Relaxed structures: La2BiS

Films of La2BiS were cut with (10-10) or (11-20) faces. Each has the bulk's composition, and bare surfaces. Indices refer to the conventional cell of the ordered crystal (R-3m). The in-plane lattice was held at the bulk's, and all atoms relaxed.

The (10-10) surface of La2BiS (R-3m), 7.6 Å film, relaxed in r2SCAN:
24
Lattice="21.7241 0 0 0 4.4425 0 0 0 19.2988" pbc="T T F"
S 17.966 2.221 6.025
La 19.524 0 6.596
La 3.525 2.221 6.602
Bi 8 2.221 7.234
Bi 0.384 2.221 7.337
La 11.444 2.221 7.455
Bi 13.741 0 7.681
S 4.373 0 8.013
La 16.141 2.221 8.3
S 18.097 0 9.058
La 8.905 0 9.357
La 1.822 0 9.559
La 5.419 2.221 9.74
La 20.061 2.221 9.942
S 10.869 2.221 10.241
La 12.824 0 10.999
S 2.868 2.221 11.286
Bi 15.224 2.221 11.618
La 17.521 0 11.844
Bi 6.858 0 11.962
Bi 20.966 0 12.065
La 3.716 0 12.697
La 9.442 2.221 12.703
S 10.999 0 13.273

The (10-10) surface of La2BiS (R-3m), 7.6 Å film, relaxed in PBEsol:
24
Lattice="21.4818 0 0 0 4.3669 0 0 0 19.2988" pbc="T T F"
S 17.777 2.183 6.041
La 19.346 0 6.599
La 3.646 2.183 6.647
Bi 0.447 2.183 7.266
Bi 7.769 2.183 7.269
La 11.279 2.183 7.537
Bi 13.572 0 7.741
S 4.397 0 8.105
La 16.015 2.183 8.293
S 17.948 0 9.036
La 8.779 0 9.446
La 1.805 0 9.475
La 5.355 2.183 9.824
La 19.863 2.183 9.853
S 10.695 2.183 10.263
La 12.628 0 11.006
S 2.763 2.183 11.194
Bi 15.07 2.183 11.557
La 17.364 0 11.761
Bi 6.714 0 12.033
Bi 20.874 0 12.029
La 3.515 0 12.651
La 9.297 2.183 12.7
S 10.865 0 13.258

The (11-20) surface of La2BiS (R-3m), 10.9 Å film, relaxed in r2SCAN:
20
Lattice="7.6822 -0.019 0 -2.5511 7.2594 0 0 0 21.7279" pbc="T T F"
Bi -1.276 3.63 6.149
La 1.508 1.875 6.642
La 3.623 5.366 6.642
S 3.841 -0.009 6.67
Bi 0 0 8.643
La 4.981 1.788 8.606
La 0.15 5.452 8.606
S 2.566 3.62 8.655
S 3.841 -0.009 10.864
La 1.505 1.901 10.864
Bi -1.276 3.63 10.864
La 3.626 5.339 10.864
Bi 0 0 13.084
La 4.981 1.788 13.122
S 2.566 3.62 13.073
La 0.15 5.452 13.122
S 3.841 -0.009 15.058
La 1.508 1.875 15.086
La 3.623 5.366 15.086
Bi -1.276 3.63 15.579

The (11-20) surface of La2BiS (R-3m), 10.9 Å film, relaxed in PBEsol:
20
Lattice="7.5915 -0.0046 0 -2.5077 7.1359 0 0 0 21.7279" pbc="T T F"
Bi -1.254 3.568 6.237
S 3.796 -0.002 6.711
La 1.513 1.842 6.701
La 3.571 5.29 6.701
Bi 0 0 8.685
La 4.9 1.759 8.661
S 2.542 3.566 8.689
La 0.184 5.372 8.661
S 3.796 -0.002 10.864
La 1.508 1.878 10.864
Bi -1.254 3.568 10.864
La 3.576 5.253 10.864
Bi 0 0 13.043
S 2.542 3.566 13.039
La 4.9 1.759 13.066
La 0.184 5.372 13.066
S 3.796 -0.002 15.017
La 1.513 1.842 15.027
La 3.571 5.29 15.027
Bi -1.254 3.568 15.491
